Relaxed structures: HfZrN2

Shear strain was applied to HfZrN2 between [100] and [010]. The strain is the decrease of the right angle between them, in hundredths of a radian. Indices refer to the conventional cell of the ordered crystal (C2/m). On the hexagonal axes of the simpler crystal in which Zr and Hf aren't told apart, [010] is of the type <11-20> and [100] is of the type <10-12>. Only the atoms relaxed in the strained cells.

HfZrN2 (C2/m), relaxed in PBEsol (VASP):
{"group": "C2/m", "cell": {"a": 12.109, "b": 3.142, "c": 5.444, "beta": 116.68}, "sites": [["Hf", "4i", 0.1245, 0.5, 0.2917], ["N", "2a", 0, 0, 0], ["N", "2d", 0, 0.5, 0.5], ["N", "4i", 0.2488, 0, 0.2563], ["Zr", "4i", 0.1256, 0, 0.7919]]}

HfZrN2 (C2/m), +1.2% shear strain between [100] and [010], relaxed in PBEsol (VASP):
{"group": "P-1", "cell": {"a": 3.142, "b": 5.444, "c": 6.237, "alpha": 115.75, "beta": 103.9, "gamma": 90.31}, "sites": [["Hf", "2i", 0.3756, 0.7083, 0.7511], ["N", "1a", 0, 0, 0], ["N", "1e", 0.5, 0.5, 0], ["N", "2i", 0.2487, 0.2564, 0.4977], ["Zr", "2i", 0.1255, 0.792, 0.2513]]}

HfZrN2 (C2/m), +2.4% shear strain between [100] and [010], relaxed in PBEsol (VASP):
{"group": "P-1", "cell": {"a": 3.142, "b": 5.444, "c": 6.219, "alpha": 115.75, "beta": 103.25, "gamma": 90.62}, "sites": [["Hf", "2i", 0.3758, 0.7082, 0.7511], ["N", "1a", 0, 0, 0], ["N", "1e", 0.5, 0.5, 0], ["N", "2i", 0.2486, 0.2564, 0.4977], ["Zr", "2i", 0.1253, 0.7921, 0.2512]]}

HfZrN2 (C2/m), +3.6% shear strain between [100] and [010], relaxed in PBEsol (VASP):
{"group": "P-1", "cell": {"a": 3.143, "b": 5.444, "c": 6.201, "alpha": 115.75, "beta": 102.61, "gamma": 90.93}, "sites": [["Hf", "2i", 0.3759, 0.7081, 0.7512], ["N", "1a", 0, 0, 0], ["N", "1e", 0.5, 0.5, 0], ["N", "2i", 0.2485, 0.2564, 0.4977], ["Zr", "2i", 0.1251, 0.7922, 0.2511]]}
